Relaxed structures: Cs2Ge2Cl3Br3

In Cs2Ge2Cl3Br3, every Ge atom was replaced by Sn or Pb. Each began in the structure of Cs2Ge2Cl3Br3, and the atoms and the lattice relaxed within its symmetry.

Cs2Ge2Cl3Br3 (Cm), relaxed in r2SCAN (VASP):
{"group": "Cm", "cell": {"a": 7.9, "b": 7.81, "c": 11.123, "beta": 91.0}, "sites": [["Br", "2a", 0.0092, 0.5, 0.4798], ["Br", "4b", 0.2666, 0.2426, 0.751], ["Cl", "2a", 0.0036, 0.5, 0.9782], ["Cl", "4b", 0.2808, 0.2231, 0.2411], ["Cs", "2a", 0.0034, 0, 0.0034], ["Cs", "2a", 0.0068, 0, 0.4943], ["Ge", "2a", 0.4833, 0, 0.2508], ["Ge", "2a", 0.487, 0, 0.7654]]}

Cs2Sn2Cl3Br3 (Cm), unstable to distortion according to a learned potential, relaxed in r2SCAN (VASP):
{"group": "Cm", "cell": {"a": 8.078, "b": 8.154, "c": 11.385, "beta": 90.2}, "sites": [["Br", "2a", 0.4841, 0, 0.498], ["Br", "4b", 0.2357, 0.2498, 0.7535], ["Cl", "2a", 0.485, 0, 0.999], ["Cl", "4b", 0.2592, 0.227, 0.2349], ["Cs", "2a", 0.4901, 0.5, 0.4909], ["Cs", "2a", 0.4925, 0.5, 0.0037], ["Sn", "2a", 0.4849, 0, 0.7518], ["Sn", "2a", 0.4854, 0, 0.2357]]}

Cs2Sn2Cl3Br3 (Cm), held on the lattice of Cs2Ge2Cl3Br3, relaxed in LDA (VASP):
{"group": "Cm", "cell": {"a": 7.492, "b": 7.481, "c": 10.55, "beta": 90.02}, "sites": [["Br", "2a", 0.4897, 0, 0.5049], ["Br", "4b", 0.241, 0.2503, 0.2481], ["Cl", "2a", 0.4882, 0, 0.0039], ["Cl", "4b", 0.2428, 0.2496, 0.7606], ["Cs", "2a", 0.4908, 0.5, 0.5143], ["Cs", "2a", 0.4917, 0.5, 0.9949], ["Sn", "2a", 0.4908, 0, 0.2481], ["Sn", "2a", 0.4931, 0, 0.7607]]}

Cs2Sn2Cl3Br3 (Cm), held on the lattice of Cs2Ge2Cl3Br3, relaxed in r2SCAN (VASP):
{"group": "Cm", "cell": {"a": 7.899, "b": 7.811, "c": 11.128, "beta": 90.98}, "sites": [["Br", "2a", 0.0084, 0.5, 0.4946], ["Br", "4b", 0.2578, 0.2498, 0.7532], ["Cl", "2a", 0.0091, 0.5, 0.9968], ["Cl", "4b", 0.2597, 0.2503, 0.2381], ["Cs", "2a", 0.0087, 0, 0.0051], ["Cs", "2a", 0.0088, 0, 0.486], ["Sn", "2a", 0.008, 0.5, 0.7526], ["Sn", "2a", 0.0099, 0.5, 0.2383]]}
